Crystal record: Na2V9O19 (C2/m)

The starting structure is that of Na2Ti9O19 (C2/m), with Ti replaced by V.

VASP relaxed the atoms and the lattice in PBE+U, with PBE PAW potentials (O, Na_pv, V_pv), a 520 eV cutoff, Gaussian smearing of 0.05 eV, U = 3.25 eV on V d and 6×6×2 k-points along the computed cell's own vectors. r2SCAN was run once at that geometry, with no U, from the same starting spins. The spins are collinear and spin–orbit coupling is left out, so no moment has an orbital part. An atom's moment is the part within a sphere round it, so the atoms' moments needn't add up to the cell's. In a test, such moments on V to Ni lay typically 0.2 to 0.4 μB from measured ordered moments. In a test, a search of spin orders like the one below ended with antiparallel spins for three in four known antiferromagnets, and with parallel ones for seven in eight ferromagnets.

Computing times, on virtual CPUs of a shared Intel Xeon server
Method | k-points | Work | Runs | Total CPU time
PBE+U (VASP) | 6×6×2 | 1 cell of 30 atoms, relaxed | 7 | 21 h
r2SCAN (VASP) | 6×6×2 | 1 cell of 30 atoms, fixed geometry | 1 | 6.5 h
A total includes any relaxation, mostly from another method's geometry, and further runs for band edges, spin states, other properties or references, whose cells and meshes can differ.

In a metal, r2SCAN tends to overstate moments. The PBE+U formation energy is against the pure elements, each relaxed by the same method but with no U on V. It includes the fitted corrections of Wang et al. (2021) that the Materials Project uses: −0.687 eV for each O and −1.700 eV for each V. In a test on known compounds, such values lay typically 0.05 eV per atom from measured enthalpies, and over 0.18 in one case of ten. It doesn't show whether the crystal is stable against other compounds.

The crystal is monoclinic (C2/m). Its 30-atom cell in POSCAR format:
Na2V9O19
1.0
6.1786 -1.9107 0.0682
6.1786 1.9107 0.0682
-3.8702 0 14.9026
O Na V
19 2 9
Direct
0.7553 0.7553 0.7262
0.8646 0.8646 0.997
0.9232 0.9232 0.2583
0.6446 0.6446 0.8784
0.0768 0.0768 0.7417
0.1354 0.1354 0.003
0.3554 0.3554 0.1216
0.0892 0.0892 0.4085
0.6242 0.6242 0.2971
0.2447 0.2447 0.2738
0.845 0.845 0.4132
0.7285 0.7285 0.1485
0.2715 0.2715 0.8515
0.3758 0.3758 0.7029
0.5 0.5 0.5
0.0497 0.0497 0.1573
0.9503 0.9503 0.8427
0.9108 0.9108 0.5915
0.155 0.155 0.5868
0.6702 0.6702 0.4641
0.3298 0.3298 0.5359
0.8103 0.8103 0.8857
0.1897 0.1897 0.1143
0.0877 0.0877 0.2902
0.8913 0.8913 0.1319
0.2172 0.2172 0.7035
0 0 0.5
0.7828 0.7828 0.2965
0.9123 0.9123 0.7098
0.1087 0.1087 0.8681

Spin moments in μB, in the same order of atoms:
PBE+U: −0.02 −0.12 −0.04 −0.06 −0.04 −0.12 −0.06 −0.07 −0.04 −0.02 −0.07 −0.01 −0.01 −0.04 −0.11 −0.06 −0.06 −0.07 −0.07 0.00 0.00 1.10 1.10 1.06 1.13 1.05 1.11 1.05 1.06 1.13
r2SCAN: −0.02 −0.15 −0.09 −0.07 −0.09 −0.15 −0.07 −0.10 −0.04 −0.02 −0.10 −0.02 −0.02 −0.04 −0.14 −0.09 −0.09 −0.10 −0.10 0.00 0.00 1.03 1.03 1.04 1.26 1.03 1.33 1.03 1.04 1.26

Net spin moment of the 30-atom cell: PBE+U gives 9.00 μB, r2SCAN gives 9.00 μB
Formation energy: PBE+U gives −2.412 eV/atom
Volume: PBE+U gives 11.76 Å³ per atom

In PBE+U the state given has parallel spins, and no gap or one of under 0.1 eV. Its spins started with sizes of 3 μB on V. The crystal was first relaxed from a start with parallel spins, and two other patterns of signs were then tried at that geometry. The first state is the one given. The nearest other had antiparallel spins that don't cancel, with a net moment of 1.00 μB for this cell, and lay 18 meV per atom of V above it. An order that wasn't tried may lie lower. The relaxation kept the symmetry of the atoms and their starting spins. Any distortions of under 0.02 Å were then averaged out.